Ru3Co2Ni3 (P-4m2)

This crystal was derived from Fe3Co2Ni3 (Pmm2; itself made from Fe by substitution) by replacing Fe by Ru.

How was it computed?
PBEsol: plane-wave DFT (GPAW), gave the structure
PET-OMat-S: machine-learned potential, relaxed for itself
r2SCAN: meta-GGA DFT (VASP), at the PBEsol geometry

Computing times, on virtual CPUs of a shared server
Method | k-points | One run
PBEsol (GPAW) | 11×11×5 | 5.4 min on 8 CPUs
r2SCAN (VASP) | 11×11×5 | not given
PET-OMat-S | n/a | under 1 s on 1 CPU
One run is the wall time to compute the 8-atom cell from scratch, at fixed geometry with those k-points, plus any analysis of its bands, orbitals and charges, which differs between methods.

The density of states is a broadened average over interpolated bands, and can be 20% or more from the value at the Fermi level itself. The spins were started parallel, and another order may lie lower.

What does the calculation predict?
Property | PBEsol | PET-OMat-S | r2SCAN
Formation energy (eV/atom) | 0.132 | 0.131 | n/a
Spin moment per atom (μB) | 0.44 | n/a | 0.88
Volume per atom (Å³) | 11.55 | 11.97 | n/a
Bulk modulus (GPa) | n/a | 207 | n/a
Density of states at E_F (states/eV per atom) | 1.49 | n/a | 1.04

It has no band gap in PBEsol, and the states at the Fermi level are mainly Ru d, Co d and Ni d. In Quantum ESPRESSO, PBEsol gives a spin moment per atom of 0.50 μB.

What is known of its stability?
At 0 K, PET-OMat-S finds no imaginary vibration in a supercell of 32 atoms. In PBEsol it is unstable against its elements.

Where are the atoms?
The crystal is tetragonal (P-4m2). Its primitive cell in fractional coordinates:
a, b, c = 3.569, 3.569, 7.254 Å; α, β, γ = 90°, 90°, 90°
Ru 0 0 0.0024
Ru 0.5 0 0.75
Ru 0.5 0.5 0.4976
Co 0.5 0.5 0.005
Co 0 0 0.495
Ni 0 0.5 0.75
Ni 0.5 0 0.25
Ni 0 0.5 0.25